Relaxed structures from a DFT study of In on Pb's site in Pb2ZrTiO6 (R3m)

They can include metastable forms and reference structures, such as a clean host or a free molecule. Learned potentials proposed many of the starting structures, and made any amorphous part.

A periodic cell (36 O, 12 Pb, 6 Ti and 6 Zr atoms), relaxed in DD-RSH-CAM:
60
Lattice="5.7339 -6.621 -4.7477 -2.867 8.2762 -4.7477 5.7339 6.621 4.7477" pbc="T T T"
Pb 2.87 1.659 -9.478
O 4.193 2.425 -7.642
Ti 2.889 1.663 -6.238
O 5.776 -1.668 -5.327
O 4.291 0.838 -5.335
O 2.847 3.304 -5.335
O 1.406 5.802 -5.321
O 4.283 5.796 -5.341
O 7.123 5.794 -5.314
Pb 0.081 3.289 -4.722
Pb 5.813 3.334 -4.732
Pb 2.879 8.27 -4.727
Zr 5.691 0.004 -3.868
Zr 2.908 4.964 -3.857
Zr 8.647 4.955 -3.858
O 4.193 -0.892 -2.871
O 7.219 -0.871 -2.897
O 5.774 1.753 -2.884
O 1.376 4.082 -2.894
O 4.404 4.081 -2.876
O 7.1 4.09 -2.894
O 2.841 6.718 -2.881
O 8.554 6.71 -2.885
O 1.472 9.02 -2.886
O 7.216 9.035 -2.883
O 4.179 9.081 -2.885
Pb 5.802 -3.276 -2.391
Pb 8.494 1.648 -2.396
Pb 2.768 1.654 -2.398
Pb 5.878 6.61 -2.407
Pb 0.113 6.673 -2.402
Ti 2.884 -1.659 -1.483
Ti 8.633 -1.657 -1.491
Ti -0.034 3.315 -1.488
Ti 5.693 3.305 -1.491
Ti 2.906 8.269 -1.486
O 2.833 -0.005 -0.593
O 8.565 -0.009 -0.582
O 1.425 2.485 -0.592
O 4.309 2.484 -0.567
O 7.15 2.489 -0.595
O 10.046 2.48 -0.569
O 5.772 4.956 -0.59
O 1.447 7.446 -0.587
O 4.293 7.463 -0.574
O 7.183 7.452 -0.583
O 2.851 9.926 -0.589
O 4.283 12.415 -0.584
Pb 2.765 4.961 0.01
Pb 8.527 4.967 0.016
Zr 2.866 1.657 0.883
Zr 8.603 1.654 0.877
Zr 5.69 6.607 0.887
O 2.792 3.408 1.86
O 8.527 3.405 1.867
O 4.193 5.729 1.882
O 7.23 5.747 1.855
O 5.779 8.363 1.862
O 4.399 10.69 1.88
Pb 5.822 3.293 2.351

A periodic cell (1 In, 36 O, 11 Pb, 6 Ti and 6 Zr atoms, net moment 1 μB), relaxed in HSE06:
60
Lattice="5.7339 -6.621 -4.7477 -2.867 8.2762 -4.7477 5.7339 6.621 4.7477" pbc="T T T"
O 4.249 2.401 -7.637
Ti 2.851 1.654 -6.24
O 4.282 0.835 -5.359
O 2.886 3.32 -5.352
O 7.185 5.809 -5.357
O 5.632 -1.64 -5.325
O 1.447 5.804 -5.341
O 4.339 5.79 -5.313
Pb 2.982 -1.649 -4.785
Pb 5.622 3.306 -4.771
Pb 2.893 8.246 -4.736
Zr 5.836 -0.037 -3.924
Zr 8.531 4.957 -3.884
Zr 2.823 4.933 -3.848
O 7.257 -0.919 -2.874
O 4.192 -0.752 -2.906
O 5.577 1.728 -2.895
O 1.272 4.134 -2.854
O 4.365 4.118 -2.899
O 7.045 4.051 -2.875
O 2.886 6.71 -2.888
O 8.601 6.713 -2.895
O 4.26 9.026 -2.884
O 1.543 9.065 -2.907
O 7.274 9.081 -2.901
Pb 8.804 1.669 -2.455
Pb -0.11 6.628 -2.465
Pb 5.667 -3.337 -2.418
In 3.375 1.401 -2.355
Pb 5.636 6.668 -2.432
Ti 2.832 -1.692 -1.498
Ti 8.569 -1.653 -1.495
Ti 0.084 3.291 -1.487
Ti 5.795 3.342 -1.498
Ti 2.85 8.287 -1.501
O 2.899 0.011 -0.623
O 8.633 -0.008 -0.581
O 4.277 2.477 -0.622
O 10.005 2.498 -0.598
O 5.667 4.962 -0.573
O 7.155 7.447 -0.599
O 1.436 7.465 -0.576
O 4.282 7.464 -0.582
O 2.877 9.935 -0.601
O 1.353 2.526 -0.475
O 7.124 2.506 -0.543
O 4.345 12.408 -0.542
Pb 11.457 0.01 -0.009
Pb 3.017 4.952 -0.033
Pb 5.652 9.953 0.001
Zr 2.867 1.653 0.85
Zr 8.603 1.671 0.852
Zr 5.824 6.638 0.894
O 4.238 5.78 1.831
O 4.314 10.709 1.835
O 2.975 3.4 1.853
O 8.716 3.422 1.863
O 7.232 5.664 1.887
O 5.621 8.383 1.888
Pb 5.622 3.321 2.289

A periodic cell (1 In, 36 O, 11 Pb, 6 Ti and 6 Zr atoms, net moment 1 μB), relaxed in DD-RSH-CAM:
60
Lattice="5.7339 -6.621 -4.7477 -2.867 8.2762 -4.7477 5.7339 6.621 4.7477" pbc="T T T"
Pb 2.855 1.668 -9.484
O 4.25 2.401 -7.647
Pb 2.804 4.934 -7.137
Ti 2.843 1.654 -6.243
O 4.273 0.829 -5.376
O 2.895 3.316 -5.354
O 7.176 5.802 -5.364
O 5.642 -1.64 -5.33
O 1.438 5.789 -5.348
O 4.335 5.8 -5.331
Pb 2.987 -1.646 -4.763
Pb 5.609 3.302 -4.75
Pb 2.894 8.248 -4.715
Zr 5.852 -0.041 -3.927
Zr 8.521 4.958 -3.88
Zr 2.815 4.932 -3.838
O 7.277 -0.907 -2.882
O 4.207 -0.754 -2.913
O 5.572 1.726 -2.908
O 7.043 4.048 -2.878
O 1.271 4.13 -2.853
O 4.37 4.131 -2.905
O 2.879 6.714 -2.896
O 8.595 6.719 -2.905
O 4.258 9.027 -2.893
O 1.548 9.075 -2.91
O 7.278 9.091 -2.904
Pb 8.798 1.672 -2.427
Pb -0.13 6.625 -2.448
Pb 5.627 6.662 -2.407
In 3.395 1.366 -2.342
Ti 2.828 -1.701 -1.5
Ti 8.569 -1.651 -1.497
Ti 0.09 3.289 -1.483
Ti 5.793 3.344 -1.496
Ti 2.842 8.286 -1.504
O 2.916 0.003 -0.626
O 8.641 -0.007 -0.588
O 4.289 2.476 -0.631
O 7.13 2.505 -0.558
O 10.007 2.504 -0.604
O 5.676 4.959 -0.579
O 1.434 7.469 -0.587
O 4.275 7.462 -0.597
O 7.153 7.453 -0.607
O 2.879 9.933 -0.608
O 4.339 12.414 -0.558
O 1.351 2.523 -0.479
Pb 3.036 4.953 -0.013
Pb 5.636 9.959 0.023
Zr 2.865 1.654 0.848
Zr 8.601 1.674 0.856
Zr 5.831 6.644 0.903
O 2.975 3.403 1.844
O 4.253 5.775 1.825
O 4.314 10.725 1.824
O 8.702 3.429 1.858
O 7.252 5.69 1.882
O 5.617 8.391 1.884
Pb 5.614 3.31 2.313
